Relaxed structures: Y5Sn3

In Y5Sn3, one Sn atom in 12 was replaced by Zn, As or Sb. All runs used one cell of 32 atoms, in which the atoms and the lattice relaxed.

Y5Sn3 (P63/mcm), relaxed in HSE06:
{"group": "P6_3/mcm", "cell": {"a": 8.942, "c": 6.581}, "sites": [["Sn", "6g", 0, 0.3947, 0.75], ["Y", "4d", "1/3", "2/3", 0], ["Y", "6g", 0, 0.2395, 0.25]]}

Zn substituting for Sn in Y5Sn3 (P63/mcm), 1 in 12, relaxed in r2SCAN:
{"group": "Amm2", "cell": {"a": 13.233, "b": 15.451, "c": 8.926}, "sites": [["Sn", "2b", 0.5, 0, 0.6049], ["Sn", "4c", 0.2518, 0, 0.3954], ["Sn", "4d", 0, 0.1974, 0.1946], ["Sn", "4e", 0.5, 0.1972, 0.1983], ["Sn", "8f", 0.2489, 0.1982, 0.8036], ["Y", "2a", 0, 0, 0.2415], ["Y", "2b", 0.5, 0, 0.2402], ["Y", "4c", 0.2512, 0, 0.7615], ["Y", "4d", 0, 0.1162, 0.8721], ["Y", "4e", 0.5, 0.1199, 0.8806], ["Y", "8f", 0.1231, 0.1604, 0.5032], ["Y", "8f", 0.2494, 0.1202, 0.1199], ["Y", "8f", 0.375, 0.1677, 0.5005], ["Zn", "2a", 0, 0, 0.5996]]}

Zn substituting for Sn in Y5Sn3 (P63/mcm), 1 in 12, relaxed in PBEsol:
{"group": "Amm2", "cell": {"a": 12.984, "b": 15.303, "c": 8.836}, "sites": [["Sn", "2b", 0.5, 0, 0.6037], ["Sn", "4c", 0.2523, 0, 0.396], ["Sn", "4d", 0, 0.1981, 0.1954], ["Sn", "4e", 0.5, 0.1975, 0.1989], ["Sn", "8f", 0.2483, 0.1986, 0.8032], ["Y", "2a", 0, 0, 0.2407], ["Y", "2b", 0.5, 0, 0.2396], ["Y", "4c", 0.2519, 0, 0.7615], ["Y", "4d", 0, 0.1165, 0.8737], ["Y", "4e", 0.5, 0.1196, 0.8807], ["Y", "8f", 0.1233, 0.1606, 0.5027], ["Y", "8f", 0.2495, 0.1198, 0.1195], ["Y", "8f", 0.3748, 0.1681, 0.5007], ["Zn", "2a", 0, 0, 0.5991]]}

Zn substituting for Sn in Y5Sn3 (P63/mcm), 1 in 12, relaxed in HSE06:
{"group": "Amm2", "cell": {"a": 13.219, "b": 15.43, "c": 8.913}, "sites": [["Sn", "2a", 0, 0, 0.6043], ["Sn", "4c", 0.2477, 0, 0.3961], ["Sn", "4d", 0, 0.1976, 0.1986], ["Sn", "4e", 0.5, 0.1978, 0.1951], ["Sn", "8f", 0.2508, 0.1986, 0.8033], ["Y", "2a", 0, 0, 0.2396], ["Y", "2b", 0.5, 0, 0.2404], ["Y", "4c", 0.2491, 0, 0.7623], ["Y", "4d", 0, 0.1196, 0.8809], ["Y", "4e", 0.5, 0.1161, 0.8724], ["Y", "8f", 0.1247, 0.1677, 0.5005], ["Y", "8f", 0.2505, 0.1198, 0.1197], ["Y", "8f", 0.3767, 0.1606, 0.5029], ["Zn", "2b", 0.5, 0, 0.5993]]}

As substituting for Sn in Y5Sn3 (P63/mcm), 1 in 12, relaxed in r2SCAN:
{"group": "Amm2", "cell": {"a": 13.12, "b": 15.44, "c": 8.927}, "sites": [["As", "2b", 0.5, 0, 0.6136], ["Sn", "2a", 0, 0, 0.6055], ["Sn", "4c", 0.2476, 0, 0.3926], ["Sn", "4d", 0, 0.1971, 0.1975], ["Sn", "4e", 0.5, 0.1967, 0.1951], ["Sn", "8f", 0.2532, 0.1973, 0.8029], ["Y", "2a", 0, 0, 0.2406], ["Y", "2b", 0.5, 0, 0.2445], ["Y", "4c", 0.2489, 0, 0.759], ["Y", "4d", 0, 0.1197, 0.8803], ["Y", "4e", 0.5, 0.1186, 0.8758], ["Y", "8f", 0.126, 0.1683, 0.5], ["Y", "8f", 0.2523, 0.1204, 0.1191], ["Y", "8f", 0.3771, 0.1617, 0.5016]]}

As substituting for Sn in Y5Sn3 (P63/mcm), 1 in 12, relaxed in PBEsol:
{"group": "Amm2", "cell": {"a": 12.891, "b": 15.282, "c": 8.835}, "sites": [["As", "2a", 0, 0, 0.6121], ["Sn", "2b", 0.5, 0, 0.604], ["Sn", "4c", 0.2535, 0, 0.3937], ["Sn", "4d", 0, 0.1975, 0.1955], ["Sn", "4e", 0.5, 0.1975, 0.1983], ["Sn", "8f", 0.2465, 0.1981, 0.8024], ["Y", "2a", 0, 0, 0.2444], ["Y", "2b", 0.5, 0, 0.2399], ["Y", "4c", 0.2502, 0, 0.7597], ["Y", "4d", 0, 0.1183, 0.8762], ["Y", "4e", 0.5, 0.1192, 0.8805], ["Y", "8f", 0.1228, 0.1609, 0.5015], ["Y", "8f", 0.2479, 0.12, 0.1187], ["Y", "8f", 0.374, 0.1686, 0.5003]]}

As substituting for Sn in Y5Sn3 (P63/mcm), 1 in 12, relaxed in HSE06:
{"group": "Amm2", "cell": {"a": 13.093, "b": 15.411, "c": 8.91}, "sites": [["As", "2a", 0, 0, 0.6126], ["Sn", "2b", 0.5, 0, 0.6047], ["Sn", "4c", 0.2523, 0, 0.3935], ["Sn", "4d", 0, 0.197, 0.1956], ["Sn", "4e", 0.5, 0.1975, 0.1978], ["Sn", "8f", 0.2469, 0.1976, 0.8026], ["Y", "2a", 0, 0, 0.2439], ["Y", "2b", 0.5, 0, 0.24], ["Y", "4c", 0.251, 0, 0.7596], ["Y", "4d", 0, 0.1185, 0.8761], ["Y", "4e", 0.5, 0.1194, 0.8805], ["Y", "8f", 0.1229, 0.1617, 0.5018], ["Y", "8f", 0.2477, 0.1201, 0.1189], ["Y", "8f", 0.374, 0.1683, 0.4999]]}

Sb substituting for Sn in Y5Sn3 (P63/mcm), 1 in 12, relaxed in r2SCAN:
{"group": "Amm2", "cell": {"a": 13.145, "b": 15.514, "c": 8.961}, "sites": [["Sb", "2a", 0, 0, 0.6095], ["Sn", "2b", 0.5, 0, 0.6062], ["Sn", "4c", 0.2504, 0, 0.3929], ["Sn", "4d", 0, 0.1969, 0.1971], ["Sn", "4e", 0.5, 0.197, 0.1969], ["Sn", "8f", 0.2491, 0.1966, 0.8027], ["Y", "2a", 0, 0, 0.2407], ["Y", "2b", 0.5, 0, 0.2403], ["Y", "4c", 0.251, 0, 0.7593], ["Y", "4d", 0, 0.1212, 0.8817], ["Y", "4e", 0.5, 0.1199, 0.88], ["Y", "8f", 0.1248, 0.1668, 0.4995], ["Y", "8f", 0.2493, 0.1203, 0.1198], ["Y", "8f", 0.3746, 0.167, 0.4999]]}

Sb substituting for Sn in Y5Sn3 (P63/mcm), 1 in 12, relaxed in PBEsol:
{"group": "Amm2", "cell": {"a": 12.917, "b": 15.353, "c": 8.868}, "sites": [["Sb", "2a", 0, 0, 0.6082], ["Sn", "2b", 0.5, 0, 0.605], ["Sn", "4c", 0.2506, 0, 0.3942], ["Sn", "4d", 0, 0.1976, 0.1977], ["Sn", "4e", 0.5, 0.1975, 0.1975], ["Sn", "8f", 0.2491, 0.1973, 0.8021], ["Y", "2a", 0, 0, 0.2403], ["Y", "2b", 0.5, 0, 0.2396], ["Y", "4c", 0.2505, 0, 0.7599], ["Y", "4d", 0, 0.1208, 0.882], ["Y", "4e", 0.5, 0.1196, 0.8803], ["Y", "8f", 0.1248, 0.1666, 0.4995], ["Y", "8f", 0.2494, 0.1199, 0.1194], ["Y", "8f", 0.3747, 0.1671, 0.4999]]}

Sb substituting for Sn in Y5Sn3 (P63/mcm), 1 in 12, relaxed in HSE06:
{"group": "Amm2", "cell": {"a": 13.117, "b": 15.484, "c": 8.943}, "sites": [["Sb", "2a", 0, 0, 0.6087], ["Sn", "2b", 0.5, 0, 0.6054], ["Sn", "4c", 0.2503, 0, 0.3937], ["Sn", "4d", 0, 0.1972, 0.1974], ["Sn", "4e", 0.5, 0.1974, 0.1973], ["Sn", "8f", 0.2491, 0.197, 0.8024], ["Y", "2a", 0, 0, 0.2404], ["Y", "2b", 0.5, 0, 0.2396], ["Y", "4c", 0.2509, 0, 0.7599], ["Y", "4d", 0, 0.1209, 0.8819], ["Y", "4e", 0.5, 0.1197, 0.8802], ["Y", "8f", 0.1246, 0.1667, 0.4996], ["Y", "8f", 0.2491, 0.1201, 0.1195], ["Y", "8f", 0.3745, 0.167, 0.4998]]}
